Relaxed structures from a DFT study of Mg on Al's site in AlP (F-43m)

They can include metastable forms, forms that only their symmetry keeps from distorting, and reference structures, such as a clean host or a free molecule. Many lattices were held, and may come from another functional.

A supercell with the defect (31 Al, 1 Mg and 32 P atoms, charge -1), relaxed in r2SCAN:
64
Lattice="0 10.945 0 -10.945 0 0 0 0 10.945" pbc="T T T"
Al -5.472 0.001 0
Mg 0.001 0 0
Al -8.203 2.742 0.022
Al -5.472 5.473 -0.001
Al 0 5.473 0
Al -2.741 8.204 0.022
P -9.516 1.429 1.429
P -4.1 1.368 1.369
P -6.829 4.116 1.37
P -1.369 4.1 1.369
P -9.577 6.845 1.369
P -4.117 6.828 1.37
P -1.43 9.516 1.43
P -6.846 9.576 1.369
Al -8.203 0.023 2.741
Al -10.922 2.742 2.741
Al -5.471 2.734 2.733
Al -8.211 5.474 2.733
Al -2.733 5.472 2.733
Al -5.474 8.212 2.733
Al -0.022 8.204 2.741
Al -2.741 10.923 2.741
P -6.829 1.369 4.117
P -1.369 1.368 4.1
P -9.576 4.116 4.117
P -4.104 4.103 4.104
P -6.842 6.841 4.104
P -1.37 6.827 4.118
P -9.577 9.576 4.1
P -4.117 9.575 4.117
Al -5.472 0.001 5.472
Al 0 0.001 5.472
Al -8.211 2.734 5.473
Al -2.733 2.734 5.471
Al -5.472 5.473 5.472
Al 0.001 5.473 5.472
Al -8.211 8.212 5.471
Al -2.733 8.212 5.474
P -9.577 1.368 6.846
P -4.117 1.369 6.829
P -6.842 4.103 6.842
P -1.37 4.116 6.829
P -9.576 6.828 6.829
P -4.104 6.841 6.842
P -6.829 9.575 6.829
P -1.369 9.576 6.846
Al -2.741 0.023 8.203
Al -5.473 2.734 8.211
Al -0.022 2.741 8.204
Al -8.211 5.472 8.211
Al -2.733 5.474 8.211
Al -10.922 8.204 8.203
Al -5.471 8.212 8.211
Al -8.203 10.923 8.203
P -1.429 1.428 9.517
P -9.516 9.515 9.516
P -6.845 1.368 9.577
P -9.577 4.1 9.577
P -4.117 4.116 9.576
P -6.828 6.828 9.576
P -1.369 6.845 9.577
P -4.1 9.576 9.577
Al -2.741 2.741 10.922
Al -8.203 8.204 10.922

A supercell with the defect (107 Al, 1 Mg and 108 P atoms, charge -1), relaxed in r2SCAN:
216
Lattice="0 16.4175 0 -16.4175 0 0 0 0 16.4175" pbc="T T T"
Al -10.955 0 0
Al -5.462 0 0
Mg 0.001 0.001 -0.001
Al -13.674 2.743 0.025
Al -8.209 2.735 0
Al -10.936 5.482 0.001
Al -5.482 5.482 -0.001
Al 0 5.462 0
Al -13.682 8.209 0
Al -8.209 8.209 0
Al -2.735 8.209 0
Al -10.935 10.936 -0.001
Al -5.482 10.936 0.001
Al 0 10.955 0
Al -8.209 13.682 0
Al -2.743 13.675 0.024
P -14.985 1.432 1.433
P -9.579 1.368 1.368
P -4.099 1.369 1.369
P -12.293 4.125 1.369
P -6.842 4.105 1.37
P -1.369 4.098 1.369
P -15.05 6.839 1.368
P -9.571 6.846 1.371
P -4.105 6.842 1.37
P -12.312 9.576 1.37
P -6.846 9.571 1.371
P -1.368 9.579 1.368
P -15.049 12.319 1.369
P -9.576 12.312 1.37
P -4.124 12.293 1.368
P -12.319 15.049 1.369
P -6.839 15.05 1.368
P -1.432 14.985 1.432
Al -13.674 0.025 2.743
Al -8.209 0 2.735
Al -16.393 2.743 2.743
Al -10.946 2.738 2.738
Al -5.467 2.731 2.731
Al -13.679 5.472 2.738
Al -8.208 5.472 2.737
Al -2.731 5.467 2.731
Al -10.945 8.21 2.737
Al -5.472 8.208 2.737
Al 0 8.209 2.735
Al -8.209 10.946 2.737
Al -2.738 10.946 2.738
Al -13.686 10.95 2.731
Al -10.95 13.686 2.731
Al -5.471 13.68 2.738
Al -0.024 13.675 2.743
Al -2.743 16.394 2.743
P -12.293 1.368 4.125
P -6.842 1.37 4.105
P -1.369 1.369 4.099
P -15.049 4.125 4.125
P -9.575 4.107 4.107
P -4.104 4.104 4.104
P -12.311 6.843 4.107
P -6.84 6.84 4.106
P -1.37 6.842 4.105
P -15.048 9.576 4.105
P -9.577 9.577 4.106
P -4.106 9.575 4.106
P -12.314 12.314 4.104
P -6.843 12.311 4.106
P -1.368 12.293 4.124
P -15.049 15.049 4.099
P -9.576 15.048 4.105
P -4.124 15.049 4.124
Al -10.935 0.001 5.482
Al -5.482 -0.001 5.482
Al 0 0 5.462
Al -13.679 2.738 5.472
Al -8.208 2.737 5.472
Al -2.731 2.731 5.467
Al -10.945 5.473 5.473
Al -5.47 5.471 5.47
Al 0.001 5.482 5.482
Al -13.68 8.21 5.472
Al -8.209 8.209 5.472
Al -2.737 8.208 5.472
Al -10.947 10.947 5.47
Al -5.472 10.945 5.472
Al -0.001 10.936 5.482
Al -13.686 13.687 5.467
Al -8.209 13.681 5.472
Al -2.738 13.68 5.471
P -15.05 1.368 6.839
P -9.571 1.371 6.847
P -4.105 1.37 6.842
P -12.311 4.107 6.843
P -6.84 4.106 6.84
P -1.37 4.105 6.842
P -15.047 6.846 6.847
P -9.576 6.841 6.841
P -4.106 6.84 6.84
P -12.312 9.577 6.84
P -6.841 9.576 6.841
P -1.371 9.571 6.846
P -15.048 12.312 6.842
P -9.577 12.312 6.84
P -4.106 12.311 6.843
P -12.312 15.048 6.842
P -6.846 15.047 6.846
P -1.368 15.05 6.839
Al -13.682 0 8.209
Al -8.209 0 8.209
Al -2.735 0 8.209
Al -10.946 2.737 8.21
Al -5.472 2.737 8.208
Al 0 2.735 8.209
Al -13.68 5.472 8.21
Al -8.209 5.472 8.209
Al -2.737 5.472 8.208
Al -10.945 8.209 8.209
Al -5.472 8.209 8.209
Al 0 8.209 8.209
Al -13.68 10.946 8.208
Al -8.209 10.945 8.209
Al -2.737 10.946 8.209
Al -10.945 13.68 8.208
Al -5.472 13.681 8.209
Al 0 13.682 8.209
P -12.313 1.369 9.576
P -6.847 1.371 9.571
P -1.368 1.368 9.579
P -15.048 4.105 9.576
P -9.577 4.106 9.577
P -4.107 4.107 9.575
P -12.312 6.84 9.577
P -6.841 6.841 9.576
P -1.371 6.846 9.571
P -15.047 9.571 9.571
P -9.576 9.576 9.576
P -4.106 9.577 9.577
P -12.311 12.311 9.575
P -6.84 12.312 9.577
P -1.37 12.312 9.576
P -15.05 15.05 9.579
P -9.571 15.047 9.571
P -4.105 15.048 9.576
Al -10.936 -0.001 10.936
Al -5.482 0.001 10.935
Al -8.21 2.737 10.946
Al -2.738 2.738 10.946
Al -10.947 5.47 10.947
Al -5.473 5.473 10.945
Al -0.001 5.482 10.936
Al -13.68 8.208 10.946
Al -8.209 8.209 10.945
Al -2.737 8.21 10.945
Al -10.945 10.945 10.945
Al -5.47 10.947 10.947
Al 0.001 10.936 10.935
Al -13.679 13.679 10.946
Al -8.208 13.68 10.945
Al 0 0 10.955
Al -13.687 2.731 10.951
Al -2.731 13.687 10.95
P -15.049 1.368 12.319
P -9.576 1.369 12.313
P -4.125 1.368 12.293
P -12.314 4.103 12.314
P -6.843 4.107 12.311
P -1.369 4.125 12.293
P -15.048 6.841 12.313
P -9.577 6.84 12.312
P -4.107 6.843 12.311
P -12.311 9.574 12.311
P -6.84 9.577 12.312
P -1.37 9.576 12.312
P -15.049 12.292 12.293
P -9.575 12.311 12.311
P -4.104 12.314 12.314
P -12.293 15.049 12.293
P -6.842 15.048 12.312
P -1.369 15.049 12.319
Al -8.209 0 13.682
Al -2.743 0.025 13.674
Al -10.951 2.731 13.687
Al -5.472 2.738 13.679
Al -0.025 2.743 13.674
Al -13.687 5.467 13.687
Al -8.21 5.472 13.68
Al -2.738 5.472 13.679
Al -10.946 8.208 13.68
Al -5.472 8.21 13.68
Al 0 8.209 13.682
Al -13.679 10.946 13.679
Al -8.208 10.946 13.68
Al -2.731 10.95 13.686
Al -16.393 13.674 13.674
Al -10.946 13.679 13.679
Al -5.467 13.687 13.686
Al -13.674 16.393 13.674
P -12.319 1.368 15.049
P -6.839 1.368 15.05
P -1.433 1.432 14.985
P -15.049 4.098 15.049
P -9.576 4.105 15.048
P -4.125 4.125 15.049
P -12.313 6.841 15.048
P -6.847 6.846 15.047
P -1.368 6.839 15.05
P -15.05 9.578 15.05
P -9.571 9.571 15.047
P -4.105 9.576 15.048
P -12.293 12.293 15.049
P -6.842 12.312 15.048
P -1.369 12.319 15.049
P -14.985 14.985 14.985
P -9.579 15.05 15.05
P -4.099 15.049 15.049
Al -2.743 2.743 16.393
Al -13.674 13.674 16.393

A supercell with the defect (31 Al, 1 Mg and 32 P atoms, charge -1), relaxed in HSE06 with r2SCAN's correction to the forces for the k-mesh:
64
Lattice="0 10.9393 0 -10.9393 0 0 0 0 10.9393" pbc="T T T"
Al -5.469 0.001 -0.001
Mg 0 0 0
Al -8.199 2.741 0.022
Al -5.469 5.47 -0.001
Al 0.001 5.47 -0.001
Al -2.74 8.2 0.022
P -9.512 1.428 1.428
P -4.098 1.367 1.368
P -6.825 4.114 1.37
P -1.368 4.097 1.368
P -9.572 6.841 1.368
P -4.116 6.824 1.37
P -1.429 9.51 1.429
P -6.842 9.571 1.368
Al -8.199 0.023 2.739
Al -10.916 2.74 2.739
Al -5.468 2.733 2.732
Al -8.207 5.472 2.732
Al -2.732 5.469 2.732
Al -5.471 8.208 2.732
Al -0.022 8.2 2.74
Al -2.74 10.917 2.74
P -6.825 1.368 4.115
P -1.368 1.367 4.098
P -9.571 4.114 4.115
P -4.102 4.101 4.102
P -6.838 6.837 4.102
P -1.37 6.824 4.116
P -9.572 9.571 4.098
P -4.116 9.57 4.116
Al -5.469 0.001 5.469
Al 0.001 0.001 5.469
Al -8.207 2.733 5.471
Al -2.732 2.733 5.468
Al -5.469 5.47 5.469
Al 0.001 5.47 5.469
Al -8.207 8.208 5.468
Al -2.732 8.208 5.471
P -9.572 1.367 6.842
P -4.115 1.368 6.825
P -6.838 4.101 6.838
P -1.37 4.114 6.825
P -9.571 6.824 6.825
P -4.102 6.837 6.838
P -6.825 9.57 6.825
P -1.368 9.571 6.842
Al -2.739 0.023 8.199
Al -5.471 2.733 8.207
Al -0.022 2.74 8.199
Al -8.207 5.469 8.207
Al -2.732 5.472 8.207
Al -10.916 8.2 8.199
Al -5.468 8.208 8.207
Al -8.199 10.918 8.199
P -1.428 1.427 9.512
P -9.512 9.511 9.512
P -6.842 1.367 9.572
P -9.572 4.097 9.572
P -4.115 4.114 9.571
P -6.825 6.824 9.571
P -1.368 6.841 9.572
P -4.098 9.571 9.572
Al -2.739 2.74 10.916
Al -8.199 8.2 10.916

A supercell with the defect (31 Al, 1 Mg and 32 P atoms, charge -1), relaxed in PBEsol with r2SCAN's correction to the forces for the k-mesh:
64
Lattice="0 10.9427 0 -10.9427 0 0 0 0 10.9427" pbc="T T T"
Al -5.471 0 0
Mg 0.001 0 0
Al -8.201 2.742 0.022
Al -5.471 5.472 0
Al 0 5.472 0
Al -2.741 8.202 0.021
P -9.516 1.427 1.428
P -4.099 1.368 1.368
P -6.827 4.116 1.37
P -1.368 4.098 1.368
P -9.575 6.844 1.368
P -4.116 6.826 1.37
P -1.428 9.515 1.428
P -6.845 9.574 1.368
Al -8.201 0.023 2.741
Al -10.92 2.742 2.741
Al -5.47 2.733 2.732
Al -8.209 5.473 2.732
Al -2.732 5.471 2.732
Al -5.472 8.211 2.732
Al -0.022 8.202 2.741
Al -2.741 10.921 2.741
P -6.827 1.369 4.117
P -1.368 1.368 4.099
P -9.574 4.116 4.117
P -4.103 4.103 4.103
P -6.84 6.84 4.103
P -1.37 6.826 4.116
P -9.575 9.575 4.099
P -4.116 9.573 4.116
Al -5.471 0 5.471
Al 0 0 5.471
Al -8.21 2.733 5.473
Al -2.732 2.733 5.47
Al -5.471 5.472 5.471
Al 0 5.472 5.471
Al -8.209 8.21 5.469
Al -2.732 8.211 5.472
P -9.576 1.367 6.845
P -4.117 1.369 6.827
P -6.84 4.102 6.84
P -1.37 4.116 6.827
P -9.574 6.826 6.827
P -4.103 6.84 6.84
P -6.827 9.573 6.827
P -1.368 9.574 6.845
Al -2.741 0.023 8.201
Al -5.473 2.733 8.21
Al -0.022 2.742 8.201
Al -8.21 5.47 8.21
Al -2.732 5.473 8.209
Al -10.92 8.202 8.201
Al -5.469 8.21 8.209
Al -8.201 10.921 8.201
P -1.428 1.427 9.516
P -9.516 9.515 9.516
P -6.845 1.367 9.576
P -9.576 4.098 9.575
P -4.117 4.116 9.574
P -6.827 6.826 9.574
P -1.368 6.844 9.575
P -4.099 9.575 9.575
Al -2.741 2.742 10.92
Al -8.201 8.201 10.92
